Relaxed structures: ScInO3

The Sc and In atoms of ScInO3 were arranged in different patterns on the sites that they share. All patterns used one cell of 20 atoms with 8 of these sites, and the atoms and the lattice relaxed.

ScInO3 (R32), R32 order with 88% unlike pairs, relaxed in PBEsol (VASP):
{"group": "R32", "cell": {"a": 5.409, "c": 28.927}, "sites": [["In", "6c", 0, 0, 0.3034], ["In", "6c", 0, 0, 0.4467], ["O", "9d", 0, 0.7113, 0], ["O", "9e", 0, 0.6922, 0.5], ["O", "18f", 0.0127, 0.3046, 0.7507], ["Sc", "6c", 0, 0, 0.0532], ["Sc", "6c", 0, 0, 0.197]]}

ScInO3 (R32), R32 order with 12% unlike pairs, relaxed in PBEsol (VASP):
{"group": "R32", "cell": {"a": 5.417, "c": 28.75}, "sites": [["In", "6c", 0, 0, 0.055], ["In", "6c", 0, 0, 0.3025], ["O", "9d", 0, 0.2949, 0], ["O", "9e", 0, 0.2996, 0.5], ["O", "18f", 0.0092, 0.707, 0.2477], ["Sc", "6c", 0, 0, 0.1958], ["Sc", "6c", 0, 0, 0.4484]]}
